Relaxed structures: InGa7Se7S

Biaxial strain was applied to InGa7Se7S in the (0001) plane. Positive strain is tensile. Indices refer to the conventional cell of the ordered crystal (P3m1). The atoms and the rest of the lattice relaxed, so that the only stress is the imposed one.

InGa7Se7S (P3m1), relaxed in r2SCAN+D3(BJ) (VASP):
{"group": "P3m1", "cell": {"a": 3.762, "c": 32.225}, "sites": [["Ga", "1a", 0, 0, 0.0368], ["Ga", "1a", 0, 0, 0.4634], ["Ga", "1a", 0, 0, 0.539], ["Ga", "1a", 0, 0, 0.9613], ["Ga", "1b", "1/3", "2/3", 0.2102], ["Ga", "1c", "2/3", "1/3", 0.7119], ["Ga", "1c", "2/3", "1/3", 0.7873], ["In", "1b", "1/3", "2/3", 0.291], ["S", "1b", "1/3", "2/3", 0.433], ["Se", "1a", 0, 0, 0.1742], ["Se", "1a", 0, 0, 0.3346], ["Se", "1a", 0, 0, 0.6762], ["Se", "1a", 0, 0, 0.8231], ["Se", "1b", "1/3", "2/3", 0.5748], ["Se", "1c", "2/3", "1/3", 0.0726], ["Se", "1c", "2/3", "1/3", 0.9256]]}

InGa7Se7S (P3m1), relaxed in rev-vdW-DF2 (VASP):
{"group": "P3m1", "cell": {"a": 3.797, "c": 32.209}, "sites": [["Ga", "1a", 0, 0, 0.0372], ["Ga", "1a", 0, 0, 0.4635], ["Ga", "1a", 0, 0, 0.5397], ["Ga", "1a", 0, 0, 0.9611], ["Ga", "1b", "1/3", "2/3", 0.2096], ["Ga", "1c", "2/3", "1/3", 0.7114], ["Ga", "1c", "2/3", "1/3", 0.7875], ["In", "1b", "1/3", "2/3", 0.2911], ["S", "1b", "1/3", "2/3", 0.4324], ["Se", "1a", 0, 0, 0.1728], ["Se", "1a", 0, 0, 0.3354], ["Se", "1a", 0, 0, 0.6749], ["Se", "1a", 0, 0, 0.8241], ["Se", "1b", "1/3", "2/3", 0.5763], ["Se", "1c", "2/3", "1/3", 0.0738], ["Se", "1c", "2/3", "1/3", 0.9245]]}

InGa7Se7S (P3m1), +1% biaxial strain in the (0001) plane, relaxed in r2SCAN+D3(BJ) (VASP):
{"group": "P3m1", "cell": {"a": 3.8, "c": 32.038}, "sites": [["Ga", "1a", 0, 0, 0.0371], ["Ga", "1a", 0, 0, 0.4633], ["Ga", "1a", 0, 0, 0.5393], ["Ga", "1a", 0, 0, 0.9612], ["Ga", "1b", "1/3", "2/3", 0.2098], ["Ga", "1c", "2/3", "1/3", 0.7115], ["Ga", "1c", "2/3", "1/3", 0.7874], ["In", "1b", "1/3", "2/3", 0.2912], ["S", "1b", "1/3", "2/3", 0.4333], ["Se", "1a", 0, 0, 0.1742], ["Se", "1a", 0, 0, 0.3344], ["Se", "1a", 0, 0, 0.6761], ["Se", "1a", 0, 0, 0.8229], ["Se", "1b", "1/3", "2/3", 0.5748], ["Se", "1c", "2/3", "1/3", 0.0726], ["Se", "1c", "2/3", "1/3", 0.9258]]}

InGa7Se7S (P3m1), +1% biaxial strain in the (0001) plane, relaxed in rev-vdW-DF2 (VASP):
{"group": "P3m1", "cell": {"a": 3.835, "c": 32.013}, "sites": [["Ga", "1a", 0, 0, 0.0375], ["Ga", "1a", 0, 0, 0.4633], ["Ga", "1a", 0, 0, 0.54], ["Ga", "1a", 0, 0, 0.9608], ["Ga", "1b", "1/3", "2/3", 0.2093], ["Ga", "1c", "2/3", "1/3", 0.711], ["Ga", "1c", "2/3", "1/3", 0.7876], ["In", "1b", "1/3", "2/3", 0.2914], ["S", "1b", "1/3", "2/3", 0.4326], ["Se", "1a", 0, 0, 0.1729], ["Se", "1a", 0, 0, 0.3353], ["Se", "1a", 0, 0, 0.6748], ["Se", "1a", 0, 0, 0.8239], ["Se", "1b", "1/3", "2/3", 0.5763], ["Se", "1c", "2/3", "1/3", 0.0738], ["Se", "1c", "2/3", "1/3", 0.9246]]}

InGa7Se7S (P3m1), +2% biaxial strain in the (0001) plane, relaxed in r2SCAN+D3(BJ) (VASP):
{"group": "P3m1", "cell": {"a": 3.838, "c": 31.848}, "sites": [["Ga", "1a", 0, 0, 0.0377], ["Ga", "1a", 0, 0, 0.4636], ["Ga", "1a", 0, 0, 0.5401], ["Ga", "1a", 0, 0, 0.9613], ["Ga", "1b", "1/3", "2/3", 0.209], ["Ga", "1c", "2/3", "1/3", 0.711], ["Ga", "1c", "2/3", "1/3", 0.7874], ["In", "1b", "1/3", "2/3", 0.291], ["S", "1b", "1/3", "2/3", 0.4339], ["Se", "1a", 0, 0, 0.1737], ["Se", "1a", 0, 0, 0.3338], ["Se", "1a", 0, 0, 0.676], ["Se", "1a", 0, 0, 0.8226], ["Se", "1b", "1/3", "2/3", 0.5751], ["Se", "1c", "2/3", "1/3", 0.0727], ["Se", "1c", "2/3", "1/3", 0.9262]]}

InGa7Se7S (P3m1), +2% biaxial strain in the (0001) plane, relaxed in rev-vdW-DF2 (VASP):
{"group": "P3m1", "cell": {"a": 3.873, "c": 31.806}, "sites": [["Ga", "1a", 0, 0, 0.0379], ["Ga", "1a", 0, 0, 0.463], ["Ga", "1a", 0, 0, 0.5404], ["Ga", "1a", 0, 0, 0.9607], ["Ga", "1b", "1/3", "2/3", 0.209], ["Ga", "1c", "2/3", "1/3", 0.7105], ["Ga", "1c", "2/3", "1/3", 0.7878], ["In", "1b", "1/3", "2/3", 0.2917], ["S", "1b", "1/3", "2/3", 0.4328], ["Se", "1a", 0, 0, 0.1728], ["Se", "1a", 0, 0, 0.3352], ["Se", "1a", 0, 0, 0.6747], ["Se", "1a", 0, 0, 0.8237], ["Se", "1b", "1/3", "2/3", 0.5763], ["Se", "1c", "2/3", "1/3", 0.0738], ["Se", "1c", "2/3", "1/3", 0.9247]]}

InGa7Se7S (P3m1), +3% biaxial strain in the (0001) plane, relaxed in r2SCAN+D3(BJ) (VASP):
{"group": "P3m1", "cell": {"a": 3.875, "c": 31.647}, "sites": [["Ga", "1a", 0, 0, 0.0379], ["Ga", "1a", 0, 0, 0.4631], ["Ga", "1a", 0, 0, 0.5402], ["Ga", "1a", 0, 0, 0.9609], ["Ga", "1b", "1/3", "2/3", 0.209], ["Ga", "1c", "2/3", "1/3", 0.7108], ["Ga", "1c", "2/3", "1/3", 0.7877], ["In", "1b", "1/3", "2/3", 0.2915], ["S", "1b", "1/3", "2/3", 0.434], ["Se", "1a", 0, 0, 0.1739], ["Se", "1a", 0, 0, 0.3339], ["Se", "1a", 0, 0, 0.6761], ["Se", "1a", 0, 0, 0.8225], ["Se", "1b", "1/3", "2/3", 0.5749], ["Se", "1c", "2/3", "1/3", 0.0726], ["Se", "1c", "2/3", "1/3", 0.9262]]}

InGa7Se7S (P3m1), +3% biaxial strain in the (0001) plane, relaxed in rev-vdW-DF2 (VASP):
{"group": "P3m1", "cell": {"a": 3.911, "c": 31.563}, "sites": [["Ga", "1a", 0, 0, 0.0383], ["Ga", "1a", 0, 0, 0.4627], ["Ga", "1a", 0, 0, 0.5407], ["Ga", "1a", 0, 0, 0.9604], ["Ga", "1b", "1/3", "2/3", 0.2085], ["Ga", "1c", "2/3", "1/3", 0.7102], ["Ga", "1c", "2/3", "1/3", 0.7881], ["In", "1b", "1/3", "2/3", 0.2919], ["S", "1b", "1/3", "2/3", 0.4329], ["Se", "1a", 0, 0, 0.1726], ["Se", "1a", 0, 0, 0.335], ["Se", "1a", 0, 0, 0.6747], ["Se", "1a", 0, 0, 0.8238], ["Se", "1b", "1/3", "2/3", 0.5763], ["Se", "1c", "2/3", "1/3", 0.074], ["Se", "1c", "2/3", "1/3", 0.9248]]}

InGa7Se7S (P3m1), +3% biaxial strain in the (0001) plane, other dimensions held, relaxed in r2SCAN+D3(BJ) (VASP):
{"group": "P3m1", "cell": {"a": 3.875, "c": 32.215}, "sites": [["Ga", "1a", 0, 0, 0.037], ["Ga", "1a", 0, 0, 0.4634], ["Ga", "1a", 0, 0, 0.5393], ["Ga", "1a", 0, 0, 0.9612], ["Ga", "1b", "1/3", "2/3", 0.2101], ["Ga", "1c", "2/3", "1/3", 0.7116], ["Ga", "1c", "2/3", "1/3", 0.7873], ["In", "1b", "1/3", "2/3", 0.2913], ["S", "1b", "1/3", "2/3", 0.4346], ["Se", "1a", 0, 0, 0.1755], ["Se", "1a", 0, 0, 0.3331], ["Se", "1a", 0, 0, 0.6773], ["Se", "1a", 0, 0, 0.8216], ["Se", "1b", "1/3", "2/3", 0.5735], ["Se", "1c", "2/3", "1/3", 0.0713], ["Se", "1c", "2/3", "1/3", 0.927]]}

InGa7Se7S (P3m1), +3% biaxial strain in the (0001) plane, other dimensions held, relaxed in rev-vdW-DF2 (VASP):
{"group": "P3m1", "cell": {"a": 3.911, "c": 32.208}, "sites": [["Ga", "1a", 0, 0, 0.0375], ["Ga", "1a", 0, 0, 0.4633], ["Ga", "1a", 0, 0, 0.54], ["Ga", "1a", 0, 0, 0.961], ["Ga", "1b", "1/3", "2/3", 0.2096], ["Ga", "1c", "2/3", "1/3", 0.7108], ["Ga", "1c", "2/3", "1/3", 0.7874], ["In", "1b", "1/3", "2/3", 0.2915], ["S", "1b", "1/3", "2/3", 0.4339], ["Se", "1a", 0, 0, 0.1742], ["Se", "1a", 0, 0, 0.334], ["Se", "1a", 0, 0, 0.6758], ["Se", "1a", 0, 0, 0.8225], ["Se", "1b", "1/3", "2/3", 0.575], ["Se", "1c", "2/3", "1/3", 0.0726], ["Se", "1c", "2/3", "1/3", 0.9259]]}
